Relaxed structures: InTe

In InTe, every Te atom was replaced by S or Se. Each began in the structure of InTe, and the atoms and the lattice relaxed within its symmetry.

InS (I4/mcm), unstable to distortion according to a learned potential, relaxed in PBEsol (GPAW):
{"group": "I4/mcm", "cell": {"a": 7.655, "c": 6.528}, "sites": [["In", "4a", 0, 0, 0.25], ["In", "4b", 0, 0.5, 0.25], ["S", "8h", 0.1735, 0.3265, 0.5]]}

InSe (I4/mcm), unstable to distortion according to a learned potential, relaxed in PBEsol (GPAW):
{"group": "I4/mcm", "cell": {"a": 7.907, "c": 6.711}, "sites": [["In", "4a", 0, 0, 0.25], ["In", "4b", 0, 0.5, 0.25], ["Se", "8h", 0.1795, 0.3205, 0.5]]}
